Crystal record: Rb2AgInI4 (P2/m)

This crystal was built from Rb2NaInI4 (P2/m) by replacing Na by Ag.

How was it computed?
Our DFT code relaxed the cell in r2SCAN, with our DFT code's soft PAW datasets, plane waves to 500 eV, Gaussian smearing of 0.02 eV. That geometry also served for the hybrid HSE06 (VASP). A copy was also relaxed with PBEsol (our DFT code).

Computing times, on virtual CPUs of a shared AMD EPYC server
Method | k-points | One run
r2SCAN (our DFT code) | 3×5×3 | 58 s on 1 CPU
PBEsol (our DFT code) | 3×5×3 | 29 s on 1 CPU
SCAN+rVV10 (VASP) | 3×5×3 | not given
SCAN (GPAW) | 3×5×3 | not given
DD-r2SCANH (VASP) | 2×3×2 | not given
HSE06 (VASP) | 2×3×2 | not given
One run is the wall time to compute the 8-atom cell from scratch, at fixed geometry with those k-points, plus any analysis of its bands, orbitals and charges, which differs between methods. One run of DD-r2SCANH (VASP) leaves out the run for its permittivity.

A machine-learned potential finds that this structure, once disturbed, distorts and gains at least 17 meV per atom. Spin-orbit coupling is left out of the properties listed below, though the crystal holds I. The formation energy's elemental references include the I2 molecule.

What does the calculation predict?
Property | Method and value
Band gap (eV) | r2SCAN gives 2.57, HSE06 gives 2.99, PBEsol gives 2.00
Formation energy (eV/atom) | r2SCAN gives −1.125, PBEsol gives −0.979
Volume per atom (Å³) | r2SCAN gives 42.86, PBEsol gives 40.34
Bulk modulus (GPa) | PBEsol gives 14
Harmonic-mean electron mass (m_e) | r2SCAN gives 0.473, PBEsol gives 0.424
Mean electronic permittivity | r2SCAN gives 3.86, PBEsol gives 4.45

In r2SCAN the gap is indirect; the valence edge is mainly I p and In s. The hybrid DD-r2SCANH in the program VASP disagrees on the band gap, giving 3.94 eV.

What is known of its stability?
At 0 K, r2SCAN finds it unstable, with imaginary vibration at the zone centre (down to 35i cm⁻¹).

Where are the atoms?
The crystal is monoclinic (P2/m). Its primitive cell in POSCAR format:
Rb2AgInI4
1.0
0 -2.7911 7.9665
5.0469 0 0
0 8.5285 -0.0005
Ag Rb In I
1 2 1 4
Direct
0.5 0.5 0
0 0 0
0 0.5 0.5
0.5 0 0.5
0.2767 0 0.7684
0.7233 0 0.2316
0.2962 0.5 0.2213
0.7038 0.5 0.7787